Relaxed structures: Nb3Au2

In Nb3Au2, one Au atom in 10 was replaced by As or Mo. All runs used one cell of 25 atoms, in which the atoms and the lattice relaxed.

Nb3Au2 (I4/mmm), relaxed in HSEsol:
{"group": "I4/mmm", "cell": {"a": 3.36, "c": 15.183}, "sites": [["Au", "4e", 0, 0, 0.1996], ["Nb", "2a", 0, 0, 0], ["Nb", "4e", 0, 0, 0.4]]}

As substituting for Au in Nb3Au2 (I4/mmm), 1 in 10, relaxed in r2SCAN:
{"group": "I4", "cell": {"a": 7.602, "c": 15.346}, "sites": [["As", "2a", 0, 0, 0.9774], ["Au", "2a", 0, 0, 0.6024], ["Au", "8c", 0.094, 0.2988, 0.5004], ["Au", "8c", 0.1013, 0.297, 0.101], ["Nb", "2a", 0, 0, 0.2053], ["Nb", "2a", 0, 0, 0.4007], ["Nb", "2a", 0, 0, 0.7969], ["Nb", "8c", 0.0959, 0.3028, 0.7001], ["Nb", "8c", 0.0986, 0.2994, 0.301], ["Nb", "8c", 0.0998, 0.2978, 0.9018]]}

As substituting for Au in Nb3Au2 (I4/mmm), 1 in 10, relaxed in PBEsol:
{"group": "I4", "cell": {"a": 7.541, "c": 15.188}, "sites": [["As", "2a", 0, 0, 0.9804], ["Au", "2a", 0, 0, 0.6021], ["Au", "8c", 0.094, 0.2992, 0.5007], ["Au", "8c", 0.1009, 0.2955, 0.1003], ["Nb", "2a", 0, 0, 0.2051], ["Nb", "2a", 0, 0, 0.4008], ["Nb", "2a", 0, 0, 0.7976], ["Nb", "8c", 0.0958, 0.303, 0.7], ["Nb", "8c", 0.0987, 0.2995, 0.3009], ["Nb", "8c", 0.1, 0.2977, 0.9017]]}

As substituting for Au in Nb3Au2 (I4/mmm), 1 in 10, relaxed in HSE06:
{"group": "I4", "cell": {"a": 7.561, "c": 15.354}, "sites": [["As", "2a", 0, 0, 0.3779], ["Au", "2a", 0, 0, 0.0026], ["Au", "8c", 0.0931, 0.2986, 0.9004], ["Au", "8c", 0.1012, 0.2954, 0.5005], ["Nb", "2a", 0, 0, 0.1972], ["Nb", "2a", 0, 0, 0.6067], ["Nb", "2a", 0, 0, 0.8], ["Nb", "8c", 0.0952, 0.3029, 0.1008], ["Nb", "8c", 0.0984, 0.2994, 0.701], ["Nb", "8c", 0.0994, 0.2976, 0.3011]]}

As substituting for Au in Nb3Au2 (I4/mmm), 1 in 10, relaxed in HSEsol:
{"group": "I4", "cell": {"a": 7.51, "c": 15.198}, "sites": [["As", "2a", 0, 0, 0.9795], ["Au", "2a", 0, 0, 0.6022], ["Au", "8c", 0.0932, 0.2988, 0.5009], ["Au", "8c", 0.101, 0.295, 0.0999], ["Nb", "2a", 0, 0, 0.2058], ["Nb", "2a", 0, 0, 0.4005], ["Nb", "2a", 0, 0, 0.7976], ["Nb", "8c", 0.0951, 0.3029, 0.7003], ["Nb", "8c", 0.0984, 0.2993, 0.301], ["Nb", "8c", 0.0996, 0.2978, 0.9016]]}

Mo substituting for Au in Nb3Au2 (I4/mmm), 1 in 10, relaxed in r2SCAN:
{"group": "I4", "cell": {"a": 7.577, "c": 15.396}, "sites": [["Au", "2a", 0, 0, 0.598], ["Au", "8c", 0.098, 0.3034, 0.4986], ["Au", "8c", 0.1004, 0.298, 0.101], ["Mo", "2a", 0, 0, 0.9931], ["Nb", "2a", 0, 0, 0.2056], ["Nb", "2a", 0, 0, 0.4012], ["Nb", "2a", 0, 0, 0.7937], ["Nb", "8c", 0.0964, 0.3012, 0.3005], ["Nb", "8c", 0.0979, 0.2874, 0.9029], ["Nb", "8c", 0.101, 0.301, 0.6991]]}

Mo substituting for Au in Nb3Au2 (I4/mmm), 1 in 10, relaxed in PBEsol:
{"group": "I4", "cell": {"a": 7.517, "c": 15.25}, "sites": [["Au", "2a", 0, 0, 0.5978], ["Au", "8c", 0.0986, 0.3032, 0.4989], ["Au", "8c", 0.1007, 0.299, 0.1008], ["Mo", "2a", 0, 0, 0.9942], ["Nb", "2a", 0, 0, 0.2045], ["Nb", "2a", 0, 0, 0.4009], ["Nb", "2a", 0, 0, 0.7942], ["Nb", "8c", 0.0965, 0.3012, 0.3005], ["Nb", "8c", 0.0981, 0.2882, 0.9026], ["Nb", "8c", 0.1012, 0.3007, 0.6993]]}

Mo substituting for Au in Nb3Au2 (I4/mmm), 1 in 10, relaxed in HSE06:
{"group": "I4", "cell": {"a": 7.539, "c": 15.413}, "sites": [["Au", "2a", 0, 0, 0.5977], ["Au", "8c", 0.0982, 0.3037, 0.4986], ["Au", "8c", 0.1006, 0.2978, 0.1009], ["Mo", "2a", 0, 0, 0.9919], ["Nb", "2a", 0, 0, 0.207], ["Nb", "2a", 0, 0, 0.4009], ["Nb", "2a", 0, 0, 0.7929], ["Nb", "8c", 0.0954, 0.3008, 0.3006], ["Nb", "8c", 0.0977, 0.2863, 0.9026], ["Nb", "8c", 0.1009, 0.3011, 0.6997]]}

Mo substituting for Au in Nb3Au2 (I4/mmm), 1 in 10, relaxed in HSEsol:
{"group": "I4", "cell": {"a": 7.487, "c": 15.268}, "sites": [["Au", "2a", 0, 0, 0.9973], ["Au", "8c", 0.0985, 0.3037, 0.899], ["Au", "8c", 0.1007, 0.2984, 0.5006], ["Mo", "2a", 0, 0, 0.393], ["Nb", "2a", 0, 0, 0.1931], ["Nb", "2a", 0, 0, 0.6063], ["Nb", "2a", 0, 0, 0.8013], ["Nb", "8c", 0.0954, 0.3009, 0.7006], ["Nb", "8c", 0.0978, 0.287, 0.3028], ["Nb", "8c", 0.1009, 0.3009, 0.0992]]}
